Relaxed structures: Hf2ZrTi2N5

The amount of O in Hf2ZrTi2N5 was varied, by putting it in place of one N atom (next to 4 Hf, 1 Ti and 1 Zr) in cells of 50, 20 and 10 atoms. In each cell the atoms and the lattice relaxed.

Hf2ZrTi2N5 (I4/mmm), relaxed in PBE (VASP):
{"group": "I4/mmm", "cell": {"a": 3.152, "c": 22.254}, "sites": [["Hf", "4e", 0, 0, 0.3949], ["N", "2b", 0, 0, 0.5], ["N", "4e", 0, 0, 0.1047], ["N", "4e", 0, 0, 0.2977], ["Ti", "4e", 0, 0, 0.2051], ["Zr", "2a", 0, 0, 0]]}

Hf2ZrTi2N5 (I4/mmm), relaxed in LDA (Quantum ESPRESSO):
{"group": "I4/mmm", "cell": {"a": 3.102, "c": 21.865}, "sites": [["Hf", "4e", 0, 0, 0.3952], ["N", "2b", 0, 0, 0.5], ["N", "4e", 0, 0, 0.1048], ["N", "4e", 0, 0, 0.2973], ["Ti", "4e", 0, 0, 0.2046], ["Zr", "2a", 0, 0, 0]]}

Hf2ZrTi2N5 (I4/mmm), relaxed in rSCAN (VASP):
{"group": "I4/mmm", "cell": {"a": 3.136, "c": 22.161}, "sites": [["Hf", "4e", 0, 0, 0.395], ["N", "2b", 0, 0, 0.5], ["N", "4e", 0, 0, 0.1048], ["N", "4e", 0, 0, 0.2979], ["Ti", "4e", 0, 0, 0.2051], ["Zr", "2a", 0, 0, 0]]}

O substituting for N (next to 4 Hf, 1 Ti and 1 Zr) in Hf2ZrTi2N5 (I4/mmm), 4% O, relaxed in PBE (VASP):
{"group": "I4", "cell": {"a": 7.049, "c": 22.269}, "sites": [["Hf", "2a", 0, 0, 0.1949], ["Hf", "2a", 0, 0, 0.4054], ["Hf", "8c", 0.1004, 0.3006, 0.905], ["Hf", "8c", 0.1054, 0.3076, 0.6952], ["N", "2a", 0, 0, 0.0975], ["N", "2a", 0, 0, 0.3005], ["N", "2a", 0, 0, 0.5017], ["N", "2a", 0, 0, 0.9049], ["N", "8c", 0.0998, 0.2995, 0.8], ["N", "8c", 0.1004, 0.2984, 0.5981], ["N", "8c", 0.1005, 0.3003, 0.4046], ["N", "8c", 0.1008, 0.3003, 0.0022], ["N", "8c", 0.1011, 0.3022, 0.195], ["O", "2a", 0, 0, 0.6958], ["Ti", "2a", 0, 0, 0.0049], ["Ti", "2a", 0, 0, 0.5911], ["Ti", "8c", 0.1003, 0.3015, 0.5052], ["Ti", "8c", 0.1011, 0.3021, 0.0948], ["Zr", "2a", 0, 0, 0.803], ["Zr", "8c", 0.1004, 0.3004, 0.2998]]}

O substituting for N (next to 4 Hf, 1 Ti and 1 Zr) in Hf2ZrTi2N5 (I4/mmm), 10% O, relaxed in PBE (VASP):
20
Lattice="-3.1481 3.1481 0 -3.1483 -3.1483 0 -1.5742 -1.5742 11.1527" pbc="T T T"
N -4.722 -1.574 0.03
N -1.574 -1.574 0.025
Zr -3.148 0 0.035
N -3.148 -3.148 2.321
Hf -4.722 -1.574 2.335
Hf -1.574 -1.574 2.339
N -3.148 0 2.328
N -4.722 -1.574 4.49
N -1.574 -1.574 4.509
Ti -3.148 -3.148 4.577
Ti -3.148 0 4.577
Ti -4.722 -1.574 6.497
Ti -1.574 -1.574 6.581
N -3.148 -3.148 6.665
N -3.148 0 6.662
Hf -3.148 -3.148 8.843
O -4.722 -1.574 8.777
N -1.574 -1.574 8.806
Hf -3.148 0 8.847
Zr -1.574 -1.574 11.131

O substituting for N (next to 4 Hf, 1 Ti and 1 Zr) in Hf2ZrTi2N5 (I4/mmm), 20% O, relaxed in PBE (VASP):
10
Lattice="0 -3.1455 0 -3.1455 0 0 1.5728 -1.5728 -11.1813" pbc="T T T"
N 0 -3.146 -11.102
N -1.573 -1.573 -8.875
Hf 0 -3.146 -8.828
N 0 -3.146 -6.68
Ti -1.573 -1.573 -6.586
Ti 0 -3.146 -4.671
N -1.573 -1.573 -4.47
O 0 -3.146 -2.41
Hf -1.573 -1.573 -2.273
Zr 0 -3.146 -0.011

O substituting for N (next to 4 Hf, 1 Ti and 1 Zr) in Hf2ZrTi2N5 (I4/mmm), 20% O, relaxed in LDA (Quantum ESPRESSO):
10
Lattice="0 -3.0946 0 -3.0946 0 0 1.5473 -1.5473 -10.9611" pbc="T T T"
N 0 -3.095 -10.9
Hf 0 -3.095 -8.662
N -1.547 -1.547 -8.693
N 0 -3.095 -6.536
Ti -1.547 -1.547 -6.463
Ti 0 -3.095 -4.555
N -1.547 -1.547 -4.4
O 0 -3.095 -2.35
Hf -1.547 -1.547 -2.238
Zr 0 -3.095 -0.009

O substituting for N (next to 4 Hf, 1 Ti and 1 Zr) in Hf2ZrTi2N5 (I4/mmm), 20% O, relaxed in rSCAN (VASP):
10
Lattice="0 -3.124 0 -3.124 0 0 1.562 -1.562 -11.154" pbc="T T T"
N 0 -3.124 -11.041
N -1.562 -1.562 -8.864
Hf 0 -3.124 -8.798
N 0 -3.124 -6.669
Ti -1.562 -1.562 -6.565
Ti 0 -3.124 -4.661
N -1.562 -1.562 -4.444
O 0 -3.124 -2.436
Hf -1.562 -1.562 -2.249
Zr 0 -3.124 -0.043
